Relaxed structures: WMoCuAl5

One point defect at a time was put into WMoCuAl5: Cu vacancy; W vacancy. The perfect cell has 32 atoms. Its lattice was held, and the atoms relaxed.

A neutral Cu vacancy in WMoCuAl5 (P4/mmm), 32-atom cell, relaxed in PBEsol (VASP):
{"group": "I4/mmm", "cell": {"a": 7.51, "c": 16.356}, "sites": [["Al", "8f", 0.25, 0.25, 0.25], ["Al", "16n", 0, 0.2485, 0.1181], ["Al", "16n", 0, 0.2505, 0.3811], ["Cu", "2b", 0, 0, 0.5], ["Cu", "4c", 0, 0.5, 0], ["Mo", "8h", 0.2493, 0.2493, 0], ["W", "4d", 0, 0.5, 0.25], ["W", "4e", 0, 0, 0.2494]]}

A neutral W vacancy in WMoCuAl5 (P4/mmm), 32-atom cell, relaxed in PBEsol (VASP):
{"group": "I4/mmm", "cell": {"a": 7.51, "c": 16.356}, "sites": [["Al", "8h", 0.2369, 0.2369, 0], ["Al", "16n", 0, 0.2468, 0.3711], ["Al", "16n", 0, 0.2559, 0.1328], ["Cu", "4d", 0, 0.5, 0.25], ["Cu", "4e", 0, 0, 0.2442], ["Mo", "8f", 0.25, 0.25, 0.25], ["W", "2b", 0, 0, 0.5], ["W", "4c", 0, 0.5, 0]]}
